Relaxed structures: NbMo6

In NbMo6, every Nb atom was replaced by Ti or Ta. Each began in the structure of NbMo6, and the atoms and the lattice relaxed within its symmetry.

NbMo6 (R-3m), relaxed in GAM (VASP):
{"group": "R-3m", "cell": {"a": 4.493, "c": 19.267}, "sites": [["Mo", "6c", 0, 0, 0.1439], ["Mo", "6c", 0, 0, 0.2847], ["Mo", "6c", 0, 0, 0.4287], ["Nb", "3a", 0, 0, 0]]}

NbMo6 (R-3m), relaxed in r2SCAN+SOC (our DFT code):
{"group": "R-3m", "cell": {"a": 4.483, "c": 19.217}, "sites": [["Mo", "6c", 0, 0, 0.144], ["Mo", "6c", 0, 0, 0.2845], ["Mo", "6c", 0, 0, 0.4287], ["Nb", "3a", 0, 0, 0]]}

NbMo6 (R-3m), relaxed in HSE12s (our DFT code):
{"group": "R-3m", "cell": {"a": 4.458, "c": 19.078}, "sites": [["Mo", "6c", 0, 0, 0.1443], ["Mo", "6c", 0, 0, 0.2843], ["Mo", "6c", 0, 0, 0.4285], ["Nb", "3a", 0, 0, 0]]}

NbMo6 (R-3m), relaxed in HSE06 (our DFT code):
{"group": "R-3m", "cell": {"a": 4.465, "c": 19.106}, "sites": [["Mo", "6c", 0, 0, 0.1442], ["Mo", "6c", 0, 0, 0.2844], ["Mo", "6c", 0, 0, 0.4286], ["Nb", "3a", 0, 0, 0]]}

TiMo6 (R-3m), relaxed in GAM (VASP):
{"group": "R-3m", "cell": {"a": 4.461, "c": 19.146}, "sites": [["Mo", "6c", 0, 0, 0.1441], ["Mo", "6c", 0, 0, 0.2847], ["Mo", "6c", 0, 0, 0.4275], ["Ti", "3a", 0, 0, 0]]}

TiMo6 (R-3m), relaxed in HSE12s (our DFT code):
{"group": "R-3m", "cell": {"a": 4.409, "c": 19.112}, "sites": [["Mo", "6c", 0, 0, 0.145], ["Mo", "6c", 0, 0, 0.284], ["Mo", "6c", 0, 0, 0.4264], ["Ti", "3a", 0, 0, 0]]}

TaMo6 (R-3m), relaxed in GAM (VASP):
{"group": "R-3m", "cell": {"a": 4.494, "c": 19.261}, "sites": [["Mo", "6c", 0, 0, 0.144], ["Mo", "6c", 0, 0, 0.2845], ["Mo", "6c", 0, 0, 0.4282], ["Ta", "3a", 0, 0, 0]]}

TaMo6 (R-3m), relaxed in r2SCAN+SOC (our DFT code):
{"group": "R-3m", "cell": {"a": 4.483, "c": 19.211}, "sites": [["Mo", "6c", 0, 0, 0.1441], ["Mo", "6c", 0, 0, 0.2844], ["Mo", "6c", 0, 0, 0.4282], ["Ta", "3a", 0, 0, 0]]}

TaMo6 (R-3m), relaxed in HSE12s (our DFT code):
{"group": "R-3m", "cell": {"a": 4.459, "c": 19.098}, "sites": [["Mo", "6c", 0, 0, 0.1444], ["Mo", "6c", 0, 0, 0.284], ["Mo", "6c", 0, 0, 0.4282], ["Ta", "3a", 0, 0, 0]]}
